Relaxed structures: Y3IrO

Films of Y3IrO with (100) faces were cut to different thicknesses. Each has the bulk's composition, and bare surfaces. Indices refer to the conventional cell of the ordered crystal (Cmcm). The in-plane lattice was held at the bulk's, and all atoms relaxed.

Y3IrO (Cmcm), relaxed in PBEsol:
{"group": "Cmcm", "cell": {"a": 3.668, "b": 12.001, "c": 8.924}, "sites": [["Ir", "4c", 0, 0.2554, 0.25], ["O", "4a", 0, 0, 0], ["Y", "4c", 0, 0.0626, 0.75], ["Y", "8f", 0, 0.3641, 0.5628]]}

The (100) surface of Y3IrO (Cmcm), 3.7 Å film, relaxed in r2SCAN:
20
Lattice="12.1331 0 0 0 8.9885 0 0 0 14.8282" pbc="T T F"
Y 10.042 0.004 6.033
Y 2.091 4.498 6.033
Y 10.042 4.491 6.033
Y 2.091 8.985 6.033
O 0 0 6.83
O 0 4.494 6.83
Y 6.07 2.247 7.135
Y 6.063 6.741 7.135
Ir 3.033 2.247 7.41
Ir 9.1 2.247 7.418
Ir 3.033 6.741 7.418
Ir 9.1 6.741 7.41
Y 0.004 2.247 7.693
Y 12.129 6.741 7.693
O 6.067 0 7.998
O 6.067 4.494 7.998
Y 3.975 0.004 8.795
Y 3.975 4.491 8.795
Y 8.158 4.498 8.795
Y 8.158 8.985 8.795

The (100) surface of Y3IrO (Cmcm), 3.7 Å film, relaxed in PBEsol:
20
Lattice="12.0012 0 0 0 8.9243 0 0 0 14.8282" pbc="T T F"
Y 2.068 0.003 6.041
Y 2.068 4.459 6.041
Y 9.934 4.465 6.041
Y 9.934 8.921 6.041
O 0 0 6.855
O 0 4.462 6.855
Y 5.997 2.231 7.132
Y 6.004 6.693 7.132
Ir 3 2.231 7.418
Ir 9.001 2.231 7.411
Ir 3 6.693 7.411
Ir 9.001 6.693 7.418
Y 11.998 2.231 7.696
Y 0.003 6.693 7.696
O 6.001 0 7.974
O 6.001 4.462 7.974
Y 8.068 0.003 8.787
Y 3.933 4.465 8.787
Y 8.068 4.459 8.787
Y 3.933 8.921 8.787

The (100) surface of Y3IrO (Cmcm), 5.5 Å film, relaxed in r2SCAN:
30
Lattice="12.1331 0 0 0 8.9885 0 0 0 16.6565" pbc="T T F"
Y 6.659 2.247 6.447
Y 5.474 6.741 6.447
Y 10.332 0.325 6.54
Y 10.332 4.169 6.54
Y 1.801 4.819 6.54
Y 1.801 8.664 6.54
O 6.067 0 6.79
Ir 2.739 2.247 6.809
O 6.067 4.494 6.79
Ir 9.394 6.741 6.809
O 0 0 8.328
Y 4.469 0.522 8.328
Y 0.444 2.247 8.328
Ir 8.958 2.247 8.328
Y 4.469 3.972 8.328
O 0 4.494 8.328
Y 7.664 5.016 8.328
Ir 3.175 6.741 8.328
Y 11.689 6.741 8.328
Y 7.664 8.467 8.328
Ir 2.739 2.247 9.847
Ir 9.394 6.741 9.847
O 6.067 0 9.867
O 6.067 4.494 9.867
Y 10.332 0.325 10.116
Y 10.332 4.169 10.116
Y 1.801 4.819 10.116
Y 1.801 8.664 10.116
Y 6.659 2.247 10.21
Y 5.474 6.741 10.21

The (100) surface of Y3IrO (Cmcm), 5.5 Å film, relaxed in PBEsol:
30
Lattice="12.0012 0 0 0 8.9243 0 0 0 16.6565" pbc="T T F"
Y 6.579 2.231 6.461
Y 5.422 6.693 6.461
Y 10.223 0.322 6.559
Y 10.223 4.14 6.559
Y 1.778 4.784 6.559
Y 1.778 8.602 6.559
O 6.001 0 6.786
Ir 2.711 2.231 6.842
O 6.001 4.462 6.786
Ir 9.29 6.693 6.842
O 0 0 8.328
Y 4.415 0.51 8.328
Y 0.42 2.231 8.328
Ir 8.87 2.231 8.328
Y 4.415 3.952 8.328
O 0 4.462 8.328
Y 7.586 4.973 8.328
Ir 3.131 6.693 8.328
Y 11.581 6.693 8.328
Y 7.586 8.414 8.328
Ir 2.711 2.231 9.814
Ir 9.29 6.693 9.814
O 6.001 0 9.87
O 6.001 4.462 9.87
Y 10.223 0.322 10.097
Y 10.223 4.14 10.097
Y 1.778 4.784 10.097
Y 1.778 8.602 10.097
Y 6.579 2.231 10.195
Y 5.422 6.693 10.195

The (100) surface of Y3IrO (Cmcm), 7.3 Å film, relaxed in r2SCAN:
40
Lattice="12.1331 0 0 0 8.9885 0 0 0 18.4847" pbc="T T F"
Y 10.38 0.419 6.43
Y 10.38 4.076 6.43
Y 1.753 4.913 6.43
Y 1.753 8.57 6.43
Y 6.598 2.247 6.49
Y 5.535 6.741 6.49
Ir 2.917 2.247 6.656
Ir 9.216 6.741 6.656
O 6.067 0 6.978
O 6.067 4.494 6.978
O 0 0 7.92
O 0 4.494 7.92
Ir 8.975 2.247 8.02
Ir 3.158 6.741 8.02
Y 0.73 2.247 8.239
Y 11.403 6.741 8.239
Y 4.356 0.567 8.348
Y 4.356 3.927 8.348
Y 7.777 5.061 8.348
Y 7.777 8.421 8.348
Y 10.423 0.567 10.137
Y 10.423 3.927 10.137
Y 1.71 5.061 10.137
Y 1.71 8.421 10.137
Y 6.797 2.247 10.246
Y 5.336 6.741 10.246
Ir 2.908 2.247 10.464
Ir 9.225 6.741 10.464
O 6.067 0 10.564
O 6.067 4.494 10.564
O 0 0 11.507
O 0 4.494 11.507
Ir 8.984 2.247 11.828
Ir 3.15 6.741 11.828
Y 0.531 2.247 11.994
Y 11.602 6.741 11.994
Y 4.314 0.419 12.055
Y 4.314 4.076 12.055
Y 7.819 4.913 12.055
Y 7.819 8.57 12.055

The (100) surface of Y3IrO (Cmcm), 7.3 Å film, relaxed in PBEsol:
40
Lattice="12.0012 0 0 0 8.9243 0 0 0 18.4847" pbc="T T F"
Y 10.258 0.408 6.462
Y 6.506 2.231 6.507
Y 10.258 4.054 6.462
Y 1.744 4.87 6.462
Y 5.495 6.693 6.507
Y 1.744 8.517 6.462
Ir 2.89 2.231 6.703
Ir 9.112 6.693 6.703
O 6.001 0 6.979
O 6.001 4.462 6.979
O 0 0 7.939
O 0 4.462 7.939
Ir 8.877 2.231 8.045
Ir 3.124 6.693 8.045
Y 0.704 2.231 8.266
Y 11.297 6.693 8.266
Y 4.312 0.557 8.367
Y 4.312 3.906 8.367
Y 7.689 5.019 8.367
Y 7.689 8.368 8.367
Y 10.312 0.557 10.118
Y 10.312 3.906 10.118
Y 1.689 5.019 10.118
Y 1.689 8.368 10.118
Y 6.704 2.231 10.219
Y 5.297 6.693 10.219
Ir 2.876 2.231 10.439
Ir 9.125 6.693 10.439
O 6.001 0 10.545
O 6.001 4.462 10.545
O 0 0 11.506
O 0 4.462 11.506
Ir 8.89 2.231 11.782
Ir 3.111 6.693 11.782
Y 4.257 0.408 12.023
Y 0.505 2.231 11.977
Y 4.257 4.054 12.023
Y 7.744 4.87 12.023
Y 11.496 6.693 11.977
Y 7.744 8.517 12.023
